Hexagonal Hf4ZrAl from first principles

Hf4ZrAl was modelled from Ti5Al (P-62m) by replacing Ti by Hf, then replacing 20% of the Hf by Zr in an ordered pattern.

Method
VASP relaxed the cell in r2SCAN, with PBE PAW potentials (Al, Zr_sv, Hf_pv), a 450 eV cutoff, Gaussian smearing of 0.1 eV. That geometry also served for RPA@r2SCAN (VASP). A copy was also relaxed with PBEsol (VASP).

Computing times, on virtual CPUs of a shared Intel Xeon server
Method | k-points | One run
r2SCAN (VASP) | 9×9×8 | not given
r2SCAN (GPAW) | 9×9×8 | 2.8 min on 8 CPUs
PBEsol (VASP) | 9×9×8 | not given
LAK (VASP) | 9×9×8 | not given
rMS-RPBEl (VASP) | 9×9×8 | not given
RPA@r2SCAN (VASP) | n/a | not given
One run is the wall time to compute the 6-atom cell from scratch, at fixed geometry with those k-points, plus any analysis of its bands, orbitals and charges, which differs between methods. The RPA's time for a cell covers about twenty starts of its program, on the primitive cell and several k-meshes, which count as one run.

The RPA's numerical error is about 5 meV per atom in a crystal with a clear gap and 15 in one without, or at times three times that, so it doesn't resolve smaller differences. The density of states is a broadened average over interpolated bands, and can be 20% or more from the value at the Fermi level itself.

Structure
data_Hf4ZrAl
_symmetry_space_group_name_H-M 'P-6'
_symmetry_Int_Tables_number 174
_cell_length_a 5.442
_cell_length_b 5.442
_cell_length_c 4.973
_cell_angle_alpha 90
_cell_angle_beta 90
_cell_angle_gamma 120
loop_
_atom_site_label
_atom_site_fract_x
_atom_site_fract_y
_atom_site_fract_z
Al1 0 0 0
Zr1 0.6667 0.3333 0
Hf1 0.3333 0.6667 0
Hf2 0.3168 0.3219 0.5

Stability
At 0 K, the machine-learned potential PET-OMAD-S finds it unstable, with imaginary vibration in a supercell of 48 atoms (down to 43i cm⁻¹). Its r2SCAN energy of mixing from Hf5Al and Zr5Al in the P-62m structure is +3 meV/atom. In RPA@r2SCAN (VASP), at the r2SCAN geometry, this crystal's energy of mixing from Hf5Al and Zr5Al in the P-62m structure is 2.9 meV/atom. Between two structures, the frozen 4f shell of Hf can add up to 5 meV per atom for each 1% by which their volumes differ.

Properties
Formation energy (eV/atom): r2SCAN gives −0.127, PBEsol gives −0.124, RPA@r2SCAN gives −0.110
Volume per atom (Å³): r2SCAN gives 21.26, PBEsol gives 20.66
Density of states within 0.4 eV of E_F (states/eV per atom): r2SCAN gives 0.75, PBEsol gives 0.84

It has no band gap in r2SCAN, and the states at the Fermi level are mainly Hf d.